Relaxed structures: Li3TaO4

Films of Li3TaO4 with (010) faces were cut to different thicknesses. Each has the bulk's composition, and bare surfaces. Indices refer to the conventional cell of the ordered crystal (C2/m). On the cubic axes of the simpler crystal in which Li and Ta aren't told apart, (010) is of the type {110}. The in-plane lattice was held at the bulk's, and all atoms relaxed.

Li3TaO4 (C2/m), relaxed in r2SCAN+D3(BJ)-ATM:
{"group": "C2/m", "cell": {"a": 9.752, "b": 3.031, "c": 5.09, "beta": 102.24}, "sites": [["Li", "2a", 0, 0, 0], ["Li", "4i", 0.2492, 0, 0.792], ["O", "4i", 0.1129, 0, 0.3898], ["O", "4i", 0.1201, 0.5, 0.8555], ["Ta", "2d", 0, 0.5, 0.5]]}

The (010) surface of Li3TaO4 (C2/m), 4.6 Å film, relaxed in HSE06:
24
Lattice="5.117 -0.0307 0 -2.177 9.634 0 0 0 16.0334" pbc="T T F"
O 3.879 0.882 5.752
O -0.939 8.722 5.752
Li 0.719 2.796 6.44
Li 2.221 6.808 6.44
Ta 2.558 -0.015 6.535
O 2.343 3.682 6.647
O 0.597 5.922 6.647
Li -1.089 4.817 6.706
Li 0 0 8.017
O 1.675 0.949 8.017
Li 3.272 2.83 8.017
O -0.104 3.526 8.017
Ta 1.47 4.802 8.017
O 3.044 6.077 8.017
Li -0.332 6.774 8.017
O 1.265 8.654 8.017
Li -1.089 4.817 9.327
O 2.343 3.682 9.387
O 0.597 5.922 9.387
Ta 2.558 -0.015 9.499
Li 0.719 2.796 9.593
Li 2.221 6.808 9.593
O 3.879 0.882 10.281
O -0.939 8.722 10.281

The (010) surface of Li3TaO4 (C2/m), 4.6 Å film, relaxed in PBEsol:
24
Lattice="5.1093 0.001 0 -2.1145 9.5751 0 0 0 16.0334" pbc="T T F"
O 3.896 0.882 5.754
O -0.901 8.694 5.754
Ta 2.555 0 6.545
Li 0.744 2.753 6.453
Li 2.251 6.823 6.453
O 2.367 3.661 6.64
O 0.628 5.915 6.64
Li -1.057 4.788 6.708
Li 0 0 8.017
O 1.675 0.989 8.017
Li 3.291 2.801 8.017
O -0.084 3.512 8.017
Ta 1.497 4.788 8.017
O 3.078 6.064 8.017
Li -0.296 6.775 8.017
O 1.319 8.587 8.017
Li -1.057 4.788 9.325
O 2.367 3.661 9.393
O 0.628 5.915 9.393
Ta 2.555 0 9.488
Li 0.744 2.753 9.58
Li 2.251 6.823 9.58
O 3.896 0.882 10.28
O -0.901 8.694 10.28

The (010) surface of Li3TaO4 (C2/m), 4.6 Å film, relaxed in r2SCAN:
24
Lattice="5.1131 -0.0025 0 -2.1226 9.5894 0 0 0 16.0334" pbc="T T F"
O 3.895 0.886 5.758
O -0.904 8.7 5.758
Li 0.734 2.767 6.441
Li 2.256 6.82 6.441
Ta 2.557 -0.001 6.539
O 2.365 3.666 6.643
O 0.625 5.921 6.643
Li -1.061 4.795 6.705
Li 0 0 8.017
O 1.678 0.98 8.017
Li 3.294 2.812 8.017
O -0.086 3.519 8.017
Ta 1.495 4.793 8.017
O 3.077 6.068 8.017
Li -0.303 6.775 8.017
O 1.313 8.607 8.017
Li -1.061 4.795 9.329
O 2.365 3.666 9.391
O 0.625 5.921 9.391
Ta 2.557 -0.001 9.494
Li 0.734 2.767 9.592
Li 2.256 6.82 9.592
O 3.895 0.886 10.275
O -0.904 8.7 10.275

The (010) surface of Li3TaO4 (C2/m), 4.6 Å film, relaxed in r2SCAN+D3(BJ)-ATM:
24
Lattice="5.0901 0.0109 0 -2.088 9.526 0 0 0 16.0334" pbc="T T F"
O 3.886 0.894 5.764
O -0.884 8.643 5.764
Li 0.732 2.742 6.446
Li 2.271 6.795 6.446
Ta 2.545 0.005 6.539
O 2.365 3.639 6.642
O 0.637 5.898 6.642
Li -1.044 4.763 6.707
Li 0 0 8.017
O 1.667 0.985 8.017
Li 3.29 2.79 8.017
O -0.08 3.497 8.017
Ta 1.501 4.768 8.017
O 3.082 6.04 8.017
Li -0.288 6.747 8.017
O 1.335 8.552 8.017
Li -1.044 4.763 9.326
O 2.365 3.639 9.392
O 0.637 5.898 9.392
Ta 2.545 0.005 9.494
Li 0.732 2.742 9.588
Li 2.271 6.795 9.588
O 3.886 0.894 10.27
O -0.884 8.643 10.27

The (010) surface of Li3TaO4 (C2/m), 6.1 Å film, relaxed in HSE06:
32
Lattice="5.117 -0.0307 0 -2.177 9.634 0 0 0 17.55" pbc="T T F"
O 3.898 1.024 6.186
O -0.958 8.579 6.186
O 2.411 3.662 6.495
O 0.529 5.942 6.495
Li 0.255 2.201 6.638
Li -1.089 4.817 6.564
Li 2.685 7.402 6.638
Ta 2.558 -0.015 6.877
Ta 1.47 4.802 7.55
O -0.071 3.618 7.928
O 3.011 5.985 7.928
Li 3.309 2.541 8.041
Li -0.369 7.062 8.041
O 1.65 1.086 8.095
O 1.29 8.517 8.095
Li 0 0 8.426
Li -1.089 4.817 9.124
Li 0.719 2.245 9.509
O 2.378 3.7 9.455
O 0.562 5.903 9.455
Li 2.221 7.358 9.509
O 4.1 1.168 9.622
O -1.16 8.435 9.622
Ta 2.558 -0.015 10
Ta 1.47 4.802 10.673
Li 3.773 2.585 10.912
Li -0.833 7.018 10.912
Li 0 0 10.986
O 1.618 1.125 11.055
O 1.322 8.479 11.055
O 0.131 3.762 11.364
O 2.809 5.841 11.364

The (010) surface of Li3TaO4 (C2/m), 6.1 Å film, relaxed in PBEsol:
32
Lattice="5.1093 0.001 0 -2.1145 9.5751 0 0 0 17.55" pbc="T T F"
O 3.916 1.04 6.218
O -0.921 8.536 6.218
O 2.433 3.641 6.486
O 0.562 5.935 6.486
Li 0.315 2.193 6.646
Li -1.057 4.788 6.582
Li 2.679 7.383 6.646
Ta 2.555 0 6.897
Ta 1.497 4.788 7.555
O -0.046 3.606 7.94
O 3.041 5.97 7.94
Li 3.334 2.528 8.031
Li -0.339 7.048 8.031
O 1.646 1.12 8.1
O 1.349 8.456 8.1
Li 0 0 8.378
Li -1.057 4.788 9.172
O 2.406 3.669 9.45
O 0.589 5.907 9.45
Li 0.718 2.261 9.519
Li 2.277 7.315 9.519
O 4.098 1.182 9.61
O -1.104 8.394 9.61
Ta 2.555 0 9.995
Ta 1.497 4.788 10.653
Li 3.737 2.595 10.904
Li -0.742 6.981 10.904
Li 0 0 10.968
O 1.619 1.147 11.064
O 1.376 8.429 11.064
O 0.136 3.749 11.332
O 2.859 5.828 11.332

The (010) surface of Li3TaO4 (C2/m), 6.1 Å film, relaxed in r2SCAN:
32
Lattice="5.1131 -0.0025 0 -2.1226 9.5894 0 0 0 17.55" pbc="T T F"
O 3.916 1.04 6.205
O -0.925 8.547 6.205
O 2.433 3.649 6.494
O 0.558 5.938 6.494
Li 0.305 2.194 6.642
Li -1.061 4.795 6.574
Li 2.685 7.393 6.642
Ta 2.557 -0.001 6.879
Ta 1.495 4.793 7.555
O -0.049 3.61 7.94
O 3.039 5.977 7.94
Li 3.336 2.533 8.04
Li -0.345 7.054 8.04
O 1.648 1.11 8.09
O 1.342 8.477 8.09
Li 0 0 8.385
Li -1.061 4.795 9.165
Li 0.716 2.259 9.51
O 2.404 3.682 9.46
O 0.587 5.905 9.46
Li 2.275 7.327 9.51
O 4.101 1.182 9.61
O -1.11 8.405 9.61
Ta 2.557 -0.001 9.995
Ta 1.495 4.793 10.671
Li 3.747 2.598 10.908
Li -0.756 6.988 10.908
Li 0 0 10.976
O 1.619 1.143 11.056
O 1.372 8.444 11.056
O 0.136 3.753 11.345
O 2.854 5.834 11.345

The (010) surface of Li3TaO4 (C2/m), 6.1 Å film, relaxed in r2SCAN+D3(BJ)-ATM:
32
Lattice="5.0901 0.0109 0 -2.088 9.526 0 0 0 17.55" pbc="T T F"
O 3.912 1.042 6.205
O -0.91 8.495 6.205
O 2.435 3.626 6.503
O 0.567 5.911 6.503
Li -1.044 4.763 6.592
Li 0.317 2.184 6.651
Li 2.685 7.353 6.651
Ta 2.545 0.005 6.868
Ta 1.501 4.768 7.568
O -0.041 3.586 7.954
O 3.043 5.951 7.954
O 1.642 1.115 8.082
Li 3.334 2.518 8.054
Li -0.332 7.019 8.054
O 1.36 8.422 8.082
Li 0 0 8.365
Li -1.044 4.763 9.185
Li 0.712 2.256 9.496
O 2.404 3.659 9.468
O 0.598 5.878 9.468
Li 2.29 7.281 9.496
O 4.087 1.188 9.596
O -1.085 8.349 9.596
Ta 2.545 0.005 9.982
Ta 1.501 4.768 10.682
Li 3.729 2.59 10.9
Li -0.727 6.947 10.9
Li 0 0 10.958
O 1.611 1.148 11.047
O 1.391 8.389 11.047
O 0.134 3.732 11.346
O 2.868 5.805 11.346

The (010) surface of Li3TaO4 (C2/m), 7.6 Å film, relaxed in HSE06:
40
Lattice="5.117 -0.0307 0 -2.177 9.634 0 0 0 19.0667" pbc="T T F"
O 3.864 0.921 5.769
O -0.924 8.682 5.769
Ta 2.558 -0.015 6.551
Li 0.645 2.549 6.602
Li 2.295 7.054 6.602
O 2.309 3.597 6.712
Li -1.089 4.817 6.748
O 0.631 6.006 6.712
Ta 1.47 4.802 7.874
O 1.708 1.002 7.986
O -0.131 3.61 7.965
O 3.071 5.993 7.965
O 1.232 8.601 7.986
Li 3.291 2.709 8.121
Li -0.352 6.894 8.121
Li 0 0 8.223
Ta 2.558 -0.015 9.533
O 4.107 1.111 9.533
Li 0.453 2.629 9.533
O 2.268 3.718 9.533
Li -1.089 4.817 9.533
O 0.672 5.886 9.533
Li 2.487 6.974 9.533
O -1.167 8.492 9.533
Li 0 0 10.844
Li 3.291 2.709 10.946
Li -0.352 6.894 10.946
O 1.708 1.002 11.08
O -0.131 3.61 11.101
O 3.071 5.993 11.101
O 1.232 8.601 11.08
Ta 1.47 4.802 11.193
Li -1.089 4.817 12.319
O 2.309 3.597 12.354
O 0.631 6.006 12.354
Ta 2.558 -0.015 12.516
Li 0.645 2.549 12.465
Li 2.295 7.054 12.465
O 3.864 0.921 13.297
O -0.924 8.682 13.297

The (010) surface of Li3TaO4 (C2/m), 7.6 Å film, relaxed in PBEsol:
40
Lattice="5.1093 0.001 0 -2.1145 9.5751 0 0 0 19.0667" pbc="T T F"
O 3.877 0.922 5.776
O -0.882 8.655 5.776
Ta 2.555 0 6.57
Li 0.679 2.532 6.601
Li 2.316 7.044 6.601
O 2.344 3.581 6.705
Li -1.057 4.788 6.746
O 0.651 5.995 6.705
Ta 1.497 4.788 7.875
O 1.703 1.032 7.995
O -0.102 3.589 7.97
O 3.097 5.987 7.97
O 1.292 8.544 7.995
Li 3.32 2.695 8.13
Li -0.326 6.881 8.13
Li 0 0 8.198
Ta 2.555 0 9.533
O 4.111 1.134 9.533
Li 0.51 2.606 9.533
O 2.299 3.702 9.533
Li -1.057 4.788 9.533
O 0.696 5.874 9.533
Li 2.485 6.97 9.533
O -1.116 8.442 9.533
Li 0 0 10.869
Li 3.32 2.695 10.937
Li -0.326 6.881 10.937
O 1.703 1.032 11.072
O -0.102 3.589 11.097
O 3.097 5.987 11.097
O 1.292 8.544 11.072
Ta 1.497 4.788 11.192
Li -1.057 4.788 12.321
O 2.344 3.581 12.362
O 0.651 5.995 12.362
Ta 2.555 0 12.497
Li 0.679 2.532 12.465
Li 2.316 7.044 12.465
O 3.877 0.922 13.291
O -0.882 8.655 13.291

The (010) surface of Li3TaO4 (C2/m), 7.6 Å film, relaxed in r2SCAN:
40
Lattice="5.1131 -0.0025 0 -2.1226 9.5894 0 0 0 19.0667" pbc="T T F"
O 3.876 0.926 5.775
O -0.885 8.661 5.775
Ta 2.557 -0.001 6.558
Li 0.666 2.533 6.596
Li 2.325 7.054 6.596
O 2.339 3.587 6.706
Li -1.061 4.795 6.739
O 0.651 6 6.706
Ta 1.495 4.793 7.871
O 1.703 1.024 7.99
O -0.105 3.595 7.968
O 3.096 5.991 7.968
O 1.287 8.563 7.99
Li 3.32 2.704 8.131
Li -0.33 6.883 8.131
Li 0 0 8.205
Ta 2.557 -0.001 9.533
O 4.11 1.132 9.533
Li 0.499 2.61 9.533
O 2.298 3.707 9.533
Li -1.061 4.795 9.533
O 0.693 5.88 9.533
Li 2.491 6.977 9.533
O -1.119 8.455 9.533
Li 0 0 10.862
Li 3.32 2.704 10.936
Li -0.33 6.883 10.936
O 1.703 1.024 11.077
O -0.105 3.595 11.099
O 3.096 5.991 11.099
O 1.287 8.563 11.077
Ta 1.495 4.793 11.196
Li -1.061 4.795 12.328
O 2.339 3.587 12.361
O 0.651 6 12.361
Ta 2.557 -0.001 12.508
Li 0.666 2.533 12.47
Li 2.325 7.054 12.47
O 3.876 0.926 13.292
O -0.885 8.661 13.292

The (010) surface of Li3TaO4 (C2/m), 7.6 Å film, relaxed in r2SCAN+D3(BJ)-ATM:
40
Lattice="5.0901 0.0109 0 -2.088 9.526 0 0 0 19.0667" pbc="T T F"
O 3.866 0.929 5.777
O -0.864 8.608 5.777
Ta 2.545 0.005 6.56
Li 0.668 2.511 6.608
Li 2.334 7.026 6.608
O 2.344 3.563 6.707
Li -1.044 4.763 6.743
O 0.658 5.974 6.707
Ta 1.501 4.768 7.873
O 1.69 1.028 7.993
O -0.096 3.571 7.975
O 3.098 5.965 7.975
O 1.312 8.508 7.993
Li 3.32 2.688 8.142
Li -0.318 6.848 8.142
Li 0 0 8.209
Ta 2.545 0.005 9.533
O 4.096 1.141 9.533
Li 0.515 2.589 9.533
O 2.301 3.683 9.533
Li -1.044 4.763 9.533
O 0.701 5.854 9.533
Li 2.488 6.948 9.533
O -1.093 8.396 9.533
Li 0 0 10.858
Li 3.32 2.688 10.924
Li -0.318 6.848 10.924
O 1.69 1.028 11.074
O -0.096 3.571 11.092
O 3.098 5.965 11.092
O 1.312 8.508 11.074
Ta 1.501 4.768 11.194
Li -1.044 4.763 12.324
O 2.344 3.563 12.359
O 0.658 5.974 12.359
Ta 2.545 0.005 12.507
Li 0.668 2.511 12.458
Li 2.334 7.026 12.458
O 3.866 0.929 13.289
O -0.864 8.608 13.289
